Relaxed structures: TiRu

Shear strain was applied to TiRu between [110] and [001]. The strain is the decrease of the right angle between them, in hundredths of a radian. Only the atoms relaxed in the strained cells.

TiRu (Pm-3m), relaxed in vdW-DF3-opt2 (Quantum ESPRESSO):
{"group": "Pm-3m", "cell": {"a": 3.06}, "sites": [["Ru", "1b", 0.5, 0.5, 0.5], ["Ti", "1a", 0, 0, 0]]}

TiRu (Pm-3m), relaxed in SCAN (VASP):
{"group": "Pm-3m", "cell": {"a": 3.057}, "sites": [["Ru", "1b", 0.5, 0.5, 0.5], ["Ti", "1a", 0, 0, 0]]}

TiRu (Pm-3m), +2.25% shear strain between [110] and [001], relaxed in r2SCAN (VASP):
{"group": "C2/m", "cell": {"a": 4.342, "b": 4.342, "c": 3.07, "beta": 91.29}, "sites": [["Ru", "2d", 0, 0.5, 0.5], ["Ti", "2a", 0, 0, 0]]}

TiRu (Pm-3m), +2.25% shear strain between [110] and [001], relaxed in PBEsol (GPAW):
{"group": "C2/m", "cell": {"a": 4.309, "b": 4.309, "c": 3.047, "beta": 91.29}, "sites": [["Ru", "2d", 0, 0.5, 0.5], ["Ti", "2a", 0, 0, 0]]}

TiRu (Pm-3m), +2.25% shear strain between [110] and [001], relaxed in vdW-DF3-opt2 (Quantum ESPRESSO):
{"group": "C2/m", "cell": {"a": 4.328, "b": 4.327, "c": 3.06, "beta": 91.29}, "sites": [["Ru", "2d", 0, 0.5, 0.5], ["Ti", "2a", 0, 0, 0]]}

TiRu (Pm-3m), +4.5% shear strain between [110] and [001], relaxed in r2SCAN (VASP):
{"group": "C2/m", "cell": {"a": 4.343, "b": 4.342, "c": 3.071, "beta": 92.58}, "sites": [["Ru", "2d", 0, 0.5, 0.5], ["Ti", "2a", 0, 0, 0]]}

TiRu (Pm-3m), +4.5% shear strain between [110] and [001], relaxed in PBEsol (GPAW):
{"group": "C2/m", "cell": {"a": 4.31, "b": 4.309, "c": 3.048, "beta": 92.58}, "sites": [["Ru", "2d", 0, 0.5, 0.5], ["Ti", "2a", 0, 0, 0]]}

TiRu (Pm-3m), +4.5% shear strain between [110] and [001], relaxed in vdW-DF3-opt2 (Quantum ESPRESSO):
{"group": "C2/m", "cell": {"a": 4.329, "b": 4.327, "c": 3.061, "beta": 92.58}, "sites": [["Ru", "2d", 0, 0.5, 0.5], ["Ti", "2a", 0, 0, 0]]}

TiRu (Pm-3m), +6.75% shear strain between [110] and [001], relaxed in r2SCAN (VASP):
{"group": "C2/m", "cell": {"a": 4.344, "b": 4.342, "c": 3.072, "beta": 93.87}, "sites": [["Ru", "2d", 0, 0.5, 0.5], ["Ti", "2a", 0, 0, 0]]}

TiRu (Pm-3m), +6.75% shear strain between [110] and [001], relaxed in PBEsol (GPAW):
{"group": "C2/m", "cell": {"a": 4.311, "b": 4.309, "c": 3.048, "beta": 93.87}, "sites": [["Ru", "2d", 0, 0.5, 0.5], ["Ti", "2a", 0, 0, 0]]}

TiRu (Pm-3m), +6.75% shear strain between [110] and [001], relaxed in vdW-DF3-opt2 (Quantum ESPRESSO):
{"group": "C2/m", "cell": {"a": 4.33, "b": 4.327, "c": 3.062, "beta": 93.87}, "sites": [["Ru", "2d", 0, 0.5, 0.5], ["Ti", "2a", 0, 0, 0]]}

TiRu (Pm-3m), +6.75% shear strain between [110] and [001], relaxed in AM05 (VASP):
{"group": "C2/m", "cell": {"a": 4.304, "b": 4.301, "c": 3.043, "beta": 93.87}, "sites": [["Ru", "2d", 0, 0.5, 0.5], ["Ti", "2a", 0, 0, 0]]}

TiRu (Pm-3m), +6.75% shear strain between [110] and [001], relaxed in SCAN (VASP):
{"group": "C2/m", "cell": {"a": 4.326, "b": 4.324, "c": 3.059, "beta": 93.87}, "sites": [["Ru", "2d", 0, 0.5, 0.5], ["Ti", "2a", 0, 0, 0]]}
